Relaxed structures: HfNbTi3C5

One point defect at a time was put into HfNbTi3C5: Ti-on-Nb antisite; H interstitial. The perfect cell has 40 atoms. Its lattice was held, and the atoms relaxed.

HfNbTi3C5 (R3m), relaxed in r2SCAN+rVV10:
{"group": "R3m", "cell": {"a": 3.13, "c": 38.15}, "sites": [["C", "3a", 0, 0, 0.1006], ["C", "3a", 0, 0, 0.3017], ["C", "3a", 0, 0, 0.4986], ["C", "3a", 0, 0, 0.7026], ["C", "3a", 0, 0, 0.8967], ["Hf", "3a", 0, 0, 0.5983], ["Nb", "3a", 0, 0, 0.0025], ["Ti", "3a", 0, 0, 0.1971], ["Ti", "3a", 0, 0, 0.4022], ["Ti", "3a", 0, 0, 0.7996]]}

A neutral Ti-on-Nb antisite in HfNbTi3C5 (R3m), 40-atom cell, relaxed in r2SCAN:
{"group": "R3m", "cell": {"a": 6.27, "c": 38.211}, "sites": [["C", "3a", 0, 0, 0.1032], ["C", "3a", 0, 0, 0.2975], ["C", "3a", 0, 0, 0.5014], ["C", "3a", 0, 0, 0.6982], ["C", "3a", 0, 0, 0.8996], ["C", "9b", 0.0002, 0.5001, 0.1031], ["C", "9b", 0.0019, 0.5009, 0.6979], ["C", "9b", 0.1667, 0.3334, 0.8347], ["C", "9b", 0.167, 0.334, 0.2329], ["C", "9b", 0.168, 0.336, 0.6313], ["Hf", "3a", 0, 0, 0.4015], ["Hf", "9b", 0.1669, 0.3338, 0.7347], ["Nb", "9b", 0.1667, 0.3334, 0.3309], ["Ti", "3a", 0, 0, 0.2004], ["Ti", "3a", 0, 0, 0.5977], ["Ti", "3a", 0, 0, 0.8027], ["Ti", "3a", 0, 0, 0.9978], ["Ti", "9b", 0.0001, 0.5001, 0.8027], ["Ti", "9b", 0.001, 0.5005, 0.5981], ["Ti", "9b", 0.1668, 0.3335, 0.5337]]}

A neutral Ti-on-Nb antisite in HfNbTi3C5 (R3m), 40-atom cell, relaxed in PBEsol:
{"group": "R3m", "cell": {"a": 6.225, "c": 37.893}, "sites": [["C", "3a", 0, 0, 0.1035], ["C", "3a", 0, 0, 0.2972], ["C", "3a", 0, 0, 0.5015], ["C", "3a", 0, 0, 0.6982], ["C", "3a", 0, 0, 0.8995], ["C", "9b", 0.0003, 0.5001, 0.1034], ["C", "9b", 0.0023, 0.5011, 0.6978], ["C", "9b", 0.1667, 0.3334, 0.8348], ["C", "9b", 0.167, 0.3339, 0.2329], ["C", "9b", 0.1682, 0.3364, 0.6311], ["Hf", "3a", 0, 0, 0.4014], ["Hf", "9b", 0.1669, 0.3338, 0.7347], ["Nb", "9b", 0.1667, 0.3334, 0.3308], ["Ti", "3a", 0, 0, 0.2004], ["Ti", "3a", 0, 0, 0.5977], ["Ti", "3a", 0, 0, 0.8028], ["Ti", "3a", 0, 0, 0.9976], ["Ti", "9b", 0.0001, 0.5, 0.8028], ["Ti", "9b", 0.0008, 0.5004, 0.5981], ["Ti", "9b", 0.1668, 0.3335, 0.5338]]}

A neutral Ti-on-Nb antisite in HfNbTi3C5 (R3m), 40-atom cell, relaxed in r2SCAN+rVV10:
{"group": "R3m", "cell": {"a": 6.259, "c": 38.15}, "sites": [["C", "3a", 0, 0, 0.1032], ["C", "3a", 0, 0, 0.2974], ["C", "3a", 0, 0, 0.5014], ["C", "3a", 0, 0, 0.6982], ["C", "3a", 0, 0, 0.8995], ["C", "9b", 0.0003, 0.5001, 0.1031], ["C", "9b", 0.002, 0.501, 0.6979], ["C", "9b", 0.1667, 0.3334, 0.8347], ["C", "9b", 0.167, 0.334, 0.2329], ["C", "9b", 0.1681, 0.3361, 0.6312], ["Hf", "3a", 0, 0, 0.4015], ["Hf", "9b", 0.1669, 0.3338, 0.7347], ["Nb", "9b", 0.1667, 0.3334, 0.3309], ["Ti", "3a", 0, 0, 0.2004], ["Ti", "3a", 0, 0, 0.5977], ["Ti", "3a", 0, 0, 0.8027], ["Ti", "3a", 0, 0, 0.9978], ["Ti", "9b", 0.0001, 0.5001, 0.8027], ["Ti", "9b", 0.001, 0.5005, 0.5981], ["Ti", "9b", 0.1668, 0.3335, 0.5337]]}

A neutral H interstitial in HfNbTi3C5 (R3m), 40-atom cell, relaxed in r2SCAN:
{"group": "R3m", "cell": {"a": 6.27, "c": 38.211}, "sites": [["C", "3a", 0, 0, 0.1942], ["C", "3a", 0, 0, 0.3952], ["C", "3a", 0, 0, 0.5993], ["C", "3a", 0, 0, 0.7932], ["C", "3a", 0, 0, 0.9986], ["C", "9b", 0.0001, 0.5001, 0.1941], ["C", "9b", 0.1668, 0.3335, 0.1265], ["C", "9b", 0.1668, 0.3335, 0.7285], ["C", "9b", 0.167, 0.334, 0.3305], ["C", "9b", 0.1672, 0.3343, 0.9323], ["H", "3a", 0, 0, 0.9687], ["Hf", "3a", 0, 0, 0.8974], ["Hf", "9b", 0.001, 0.5005, 0.897], ["Nb", "3a", 0, 0, 0.4932], ["Nb", "9b", 0.1667, 0.3333, 0.8266], ["Ti", "3a", 0, 0, 0.0937], ["Ti", "3a", 0, 0, 0.2984], ["Ti", "3a", 0, 0, 0.6969], ["Ti", "9b", 0.0135, 0.5067, 0.2986], ["Ti", "9b", 0.1668, 0.3336, 0.4273], ["Ti", "9b", 0.1683, 0.3365, 0.03]]}

A neutral H interstitial in HfNbTi3C5 (R3m), 40-atom cell, relaxed in PBEsol:
{"group": "R3m", "cell": {"a": 6.225, "c": 37.893}, "sites": [["C", "3a", 0, 0, 0.0106], ["C", "3a", 0, 0, 0.2063], ["C", "3a", 0, 0, 0.4074], ["C", "3a", 0, 0, 0.6116], ["C", "3a", 0, 0, 0.8052], ["C", "9b", 0.0001, 0.5001, 0.2063], ["C", "9b", 0.1667, 0.3335, 0.1385], ["C", "9b", 0.1668, 0.3336, 0.7407], ["C", "9b", 0.1669, 0.3338, 0.3429], ["C", "9b", 0.1671, 0.3341, 0.9448], ["H", "3a", 0, 0, 0.9797], ["Hf", "3a", 0, 0, 0.9096], ["Hf", "9b", 0.0008, 0.5004, 0.9093], ["Nb", "3a", 0, 0, 0.5053], ["Nb", "9b", 0.1667, 0.3334, 0.8387], ["Ti", "3a", 0, 0, 0.1059], ["Ti", "3a", 0, 0, 0.3108], ["Ti", "3a", 0, 0, 0.7091], ["Ti", "9b", 0.0126, 0.5063, 0.311], ["Ti", "9b", 0.1668, 0.3335, 0.4395], ["Ti", "9b", 0.168, 0.3361, 0.0422]]}

A neutral H interstitial in HfNbTi3C5 (R3m), 40-atom cell, relaxed in r2SCAN+rVV10:
{"group": "R3m", "cell": {"a": 6.259, "c": 38.15}, "sites": [["C", "3a", 0, 0, 0.0107], ["C", "3a", 0, 0, 0.2064], ["C", "3a", 0, 0, 0.4074], ["C", "3a", 0, 0, 0.6115], ["C", "3a", 0, 0, 0.8053], ["C", "9b", 0.0001, 0.5001, 0.2064], ["C", "9b", 0.1668, 0.3335, 0.1387], ["C", "9b", 0.1668, 0.3336, 0.7407], ["C", "9b", 0.167, 0.3339, 0.3427], ["C", "9b", 0.1671, 0.3343, 0.9445], ["H", "3a", 0, 0, 0.9808], ["Hf", "3a", 0, 0, 0.9096], ["Hf", "9b", 0.0009, 0.5005, 0.9092], ["Nb", "3a", 0, 0, 0.5054], ["Nb", "9b", 0.1667, 0.3333, 0.8388], ["Ti", "3a", 0, 0, 0.1059], ["Ti", "3a", 0, 0, 0.3106], ["Ti", "3a", 0, 0, 0.7091], ["Ti", "9b", 0.0133, 0.5066, 0.3108], ["Ti", "9b", 0.1668, 0.3336, 0.4395], ["Ti", "9b", 0.1682, 0.3365, 0.0422]]}
